Relaxed structures: BaZrO3

In BaZrO3, a fraction x of the Ba atoms was replaced by Ca. Every composition used one cell of 10 atoms with 2 of these sites, and the atoms and the lattice relaxed.

BaZrO3 (Pm-3m), relaxed in SCAN (GPAW):
{"group": "Pm-3m", "cell": {"a": 4.196}, "sites": [["Ba", "1b", 0.5, 0.5, 0.5], ["O", "3d", 0, 0, 0.5], ["Zr", "1a", 0, 0, 0]]}

BaCaZr2O6 (Fm-3m), unstable to distortion according to a learned potential, relaxed in SCAN (GPAW):
{"group": "Fm-3m", "cell": {"a": 8.297}, "sites": [["Ba", "4b", 0, 0, 0.5], ["Ca", "4a", 0, 0, 0], ["O", "24d", 0, 0.25, 0.25], ["Zr", "8c", 0.25, 0.25, 0.25]]}
